Relaxed structures: W2TiSi2C5

A uniaxial stress strained W2TiSi2C5 along [0001]. Positive strain is tensile. Indices refer to the conventional cell of the ordered crystal (R3m). The atoms and the rest of the lattice relaxed, so that the only stress is the imposed one.

W2TiSi2C5 (R3m), relaxed in r2SCAN+rVV10:
{"group": "R3m", "cell": {"a": 3.143, "c": 41.451}, "sites": [["C", "3a", 0, 0, 0.1293], ["C", "3a", 0, 0, 0.4029], ["C", "3a", 0, 0, 0.5962], ["C", "3a", 0, 0, 0.8693], ["C", "3a", 0, 0, 0.9994], ["Si", "3a", 0, 0, 0.082], ["Si", "3a", 0, 0, 0.5493], ["Ti", "3a", 0, 0, 0.3517], ["W", "3a", 0, 0, 0.8181], ["W", "3a", 0, 0, 0.9519]]}

W2TiSi2C5 (R3m), +1% uniaxial strain along [0001], relaxed in r2SCAN:
{"group": "R3m", "cell": {"a": 3.142, "c": 41.914}, "sites": [["C", "3a", 0, 0, 0.1294], ["C", "3a", 0, 0, 0.4029], ["C", "3a", 0, 0, 0.5961], ["C", "3a", 0, 0, 0.8692], ["C", "3a", 0, 0, 0.9992], ["Si", "3a", 0, 0, 0.0822], ["Si", "3a", 0, 0, 0.5493], ["Ti", "3a", 0, 0, 0.3517], ["W", "3a", 0, 0, 0.8182], ["W", "3a", 0, 0, 0.9519]]}

W2TiSi2C5 (R3m), +1% uniaxial strain along [0001], relaxed in PBEsol:
{"group": "R3m", "cell": {"a": 3.125, "c": 41.886}, "sites": [["C", "3a", 0, 0, 0.0008], ["C", "3a", 0, 0, 0.1311], ["C", "3a", 0, 0, 0.4039], ["C", "3a", 0, 0, 0.5972], ["C", "3a", 0, 0, 0.8708], ["Si", "3a", 0, 0, 0.4507], ["Si", "3a", 0, 0, 0.9179], ["Ti", "3a", 0, 0, 0.648], ["W", "3a", 0, 0, 0.0479], ["W", "3a", 0, 0, 0.1817]]}

W2TiSi2C5 (R3m), +1% uniaxial strain along [0001], relaxed in r2SCAN+rVV10:
{"group": "R3m", "cell": {"a": 3.136, "c": 41.864}, "sites": [["C", "3a", 0, 0, 0.1293], ["C", "3a", 0, 0, 0.4029], ["C", "3a", 0, 0, 0.5961], ["C", "3a", 0, 0, 0.8692], ["C", "3a", 0, 0, 0.9992], ["Si", "3a", 0, 0, 0.0822], ["Si", "3a", 0, 0, 0.5493], ["Ti", "3a", 0, 0, 0.3517], ["W", "3a", 0, 0, 0.8182], ["W", "3a", 0, 0, 0.952]]}

W2TiSi2C5 (R3m), +1% uniaxial strain along [0001], relaxed in HSE06:
{"group": "R3m", "cell": {"a": 3.131, "c": 41.823}, "sites": [["C", "3a", 0, 0, 0.1292], ["C", "3a", 0, 0, 0.4026], ["C", "3a", 0, 0, 0.5965], ["C", "3a", 0, 0, 0.8693], ["C", "3a", 0, 0, 0.9995], ["Si", "3a", 0, 0, 0.082], ["Si", "3a", 0, 0, 0.5491], ["Ti", "3a", 0, 0, 0.3516], ["W", "3a", 0, 0, 0.8181], ["W", "3a", 0, 0, 0.9522]]}

W2TiSi2C5 (R3m), +2% uniaxial strain along [0001], relaxed in r2SCAN:
{"group": "R3m", "cell": {"a": 3.134, "c": 42.329}, "sites": [["C", "3a", 0, 0, 0.1294], ["C", "3a", 0, 0, 0.4029], ["C", "3a", 0, 0, 0.596], ["C", "3a", 0, 0, 0.8692], ["C", "3a", 0, 0, 0.999], ["Si", "3a", 0, 0, 0.0823], ["Si", "3a", 0, 0, 0.5493], ["Ti", "3a", 0, 0, 0.3517], ["W", "3a", 0, 0, 0.8183], ["W", "3a", 0, 0, 0.952]]}

W2TiSi2C5 (R3m), +2% uniaxial strain along [0001], relaxed in PBEsol:
{"group": "R3m", "cell": {"a": 3.118, "c": 42.3}, "sites": [["C", "3a", 0, 0, 0.001], ["C", "3a", 0, 0, 0.1312], ["C", "3a", 0, 0, 0.404], ["C", "3a", 0, 0, 0.5972], ["C", "3a", 0, 0, 0.8708], ["Si", "3a", 0, 0, 0.4507], ["Si", "3a", 0, 0, 0.9178], ["Ti", "3a", 0, 0, 0.6479], ["W", "3a", 0, 0, 0.0479], ["W", "3a", 0, 0, 0.1816]]}

W2TiSi2C5 (R3m), +2% uniaxial strain along [0001], relaxed in r2SCAN+rVV10:
{"group": "R3m", "cell": {"a": 3.128, "c": 42.279}, "sites": [["C", "3a", 0, 0, 0.001], ["C", "3a", 0, 0, 0.1308], ["C", "3a", 0, 0, 0.404], ["C", "3a", 0, 0, 0.5971], ["C", "3a", 0, 0, 0.8707], ["Si", "3a", 0, 0, 0.4507], ["Si", "3a", 0, 0, 0.9177], ["Ti", "3a", 0, 0, 0.6482], ["W", "3a", 0, 0, 0.048], ["W", "3a", 0, 0, 0.1817]]}

W2TiSi2C5 (R3m), +2% uniaxial strain along [0001], relaxed in HSE06:
{"group": "R3m", "cell": {"a": 3.124, "c": 42.237}, "sites": [["C", "3a", 0, 0, 0.0007], ["C", "3a", 0, 0, 0.1308], ["C", "3a", 0, 0, 0.4036], ["C", "3a", 0, 0, 0.5974], ["C", "3a", 0, 0, 0.8708], ["Si", "3a", 0, 0, 0.451], ["Si", "3a", 0, 0, 0.9179], ["Ti", "3a", 0, 0, 0.6483], ["W", "3a", 0, 0, 0.0478], ["W", "3a", 0, 0, 0.1818]]}

W2TiSi2C5 (R3m), +3% uniaxial strain along [0001], relaxed in r2SCAN:
{"group": "R3m", "cell": {"a": 3.128, "c": 42.744}, "sites": [["C", "3a", 0, 0, 0.1294], ["C", "3a", 0, 0, 0.403], ["C", "3a", 0, 0, 0.596], ["C", "3a", 0, 0, 0.8691], ["C", "3a", 0, 0, 0.9988], ["Si", "3a", 0, 0, 0.0824], ["Si", "3a", 0, 0, 0.5492], ["Ti", "3a", 0, 0, 0.3517], ["W", "3a", 0, 0, 0.8184], ["W", "3a", 0, 0, 0.952]]}

W2TiSi2C5 (R3m), +3% uniaxial strain along [0001], relaxed in PBEsol:
{"group": "R3m", "cell": {"a": 3.111, "c": 42.715}, "sites": [["C", "3a", 0, 0, 0.0012], ["C", "3a", 0, 0, 0.1312], ["C", "3a", 0, 0, 0.4041], ["C", "3a", 0, 0, 0.5971], ["C", "3a", 0, 0, 0.8707], ["Si", "3a", 0, 0, 0.4507], ["Si", "3a", 0, 0, 0.9177], ["Ti", "3a", 0, 0, 0.6479], ["W", "3a", 0, 0, 0.0479], ["W", "3a", 0, 0, 0.1814]]}

W2TiSi2C5 (R3m), +3% uniaxial strain along [0001], relaxed in r2SCAN+rVV10:
{"group": "R3m", "cell": {"a": 3.122, "c": 42.693}, "sites": [["C", "3a", 0, 0, 0.1293], ["C", "3a", 0, 0, 0.403], ["C", "3a", 0, 0, 0.5959], ["C", "3a", 0, 0, 0.8691], ["C", "3a", 0, 0, 0.9988], ["Si", "3a", 0, 0, 0.0824], ["Si", "3a", 0, 0, 0.5492], ["Ti", "3a", 0, 0, 0.3518], ["W", "3a", 0, 0, 0.8184], ["W", "3a", 0, 0, 0.952]]}

W2TiSi2C5 (R3m), +3% uniaxial strain along [0001], relaxed in HSE06:
{"group": "R3m", "cell": {"a": 3.118, "c": 42.652}, "sites": [["C", "3a", 0, 0, 0.0008], ["C", "3a", 0, 0, 0.1309], ["C", "3a", 0, 0, 0.4036], ["C", "3a", 0, 0, 0.5973], ["C", "3a", 0, 0, 0.8707], ["Si", "3a", 0, 0, 0.4511], ["Si", "3a", 0, 0, 0.9178], ["Ti", "3a", 0, 0, 0.6483], ["W", "3a", 0, 0, 0.0478], ["W", "3a", 0, 0, 0.1816]]}

W2TiSi2C5 (R3m), +3% uniaxial strain along [0001], other dimensions held, relaxed in r2SCAN:
{"group": "R3m", "cell": {"a": 3.149, "c": 42.744}, "sites": [["C", "3a", 0, 0, 0.1296], ["C", "3a", 0, 0, 0.403], ["C", "3a", 0, 0, 0.5962], ["C", "3a", 0, 0, 0.8692], ["C", "3a", 0, 0, 0.9987], ["Si", "3a", 0, 0, 0.0823], ["Si", "3a", 0, 0, 0.5493], ["Ti", "3a", 0, 0, 0.3515], ["W", "3a", 0, 0, 0.8184], ["W", "3a", 0, 0, 0.9519]]}

W2TiSi2C5 (R3m), +3% uniaxial strain along [0001], other dimensions held, relaxed in PBEsol:
{"group": "R3m", "cell": {"a": 3.133, "c": 42.715}, "sites": [["C", "3a", 0, 0, 0.0012], ["C", "3a", 0, 0, 0.1312], ["C", "3a", 0, 0, 0.4039], ["C", "3a", 0, 0, 0.5971], ["C", "3a", 0, 0, 0.8705], ["Si", "3a", 0, 0, 0.4507], ["Si", "3a", 0, 0, 0.9177], ["Ti", "3a", 0, 0, 0.6482], ["W", "3a", 0, 0, 0.0479], ["W", "3a", 0, 0, 0.1815]]}

W2TiSi2C5 (R3m), +3% uniaxial strain along [0001], other dimensions held, relaxed in r2SCAN+rVV10:
{"group": "R3m", "cell": {"a": 3.143, "c": 42.693}, "sites": [["C", "3a", 0, 0, 0.0012], ["C", "3a", 0, 0, 0.1309], ["C", "3a", 0, 0, 0.4039], ["C", "3a", 0, 0, 0.597], ["C", "3a", 0, 0, 0.8704], ["Si", "3a", 0, 0, 0.4507], ["Si", "3a", 0, 0, 0.9177], ["Ti", "3a", 0, 0, 0.6484], ["W", "3a", 0, 0, 0.0481], ["W", "3a", 0, 0, 0.1816]]}

W2TiSi2C5 (R3m), +3% uniaxial strain along [0001], other dimensions held, relaxed in HSE06:
{"group": "R3m", "cell": {"a": 3.138, "c": 42.652}, "sites": [["C", "3a", 0, 0, 0.1295], ["C", "3a", 0, 0, 0.4026], ["C", "3a", 0, 0, 0.5966], ["C", "3a", 0, 0, 0.8692], ["C", "3a", 0, 0, 0.9991], ["Si", "3a", 0, 0, 0.0821], ["Si", "3a", 0, 0, 0.549], ["Ti", "3a", 0, 0, 0.3515], ["W", "3a", 0, 0, 0.8183], ["W", "3a", 0, 0, 0.9522]]}
